Relaxed structures: HfZrO4

In HfZrO4, every Zr atom was replaced by Ti or Sn. Each began in the structure of HfZrO4, and the atoms and the lattice relaxed within its symmetry.

HfTiO4 (P2/c), held on the lattice of HfZrO4, relaxed in r2SCAN (VASP):
{"group": "P2/c", "cell": {"a": 5.653, "b": 5.654, "c": 5.999, "beta": 118.05}, "sites": [["Hf", "2e", 0, 0.1281, 0.25], ["O", "4g", 0.2068, 0.1328, 0.6521], ["O", "4g", 0.3074, 0.3832, 0.3511], ["Ti", "2f", 0.5, 0.3816, 0.75]]}
